Relaxed structures: IrO2

In IrO2, every Ir atom was replaced by Nb or W. Each began in the structure of IrO2, and the atoms and the lattice relaxed within its symmetry.

NbO2 (P42/mnm), held on the lattice of IrO2, relaxed in PBEsol (VASP):
{"group": "P4_2/mnm", "cell": {"a": 4.485, "c": 3.165}, "sites": [["Nb", "2a", 0, 0, 0], ["O", "4f", 0.1942, 0.8058, 0.5]]}
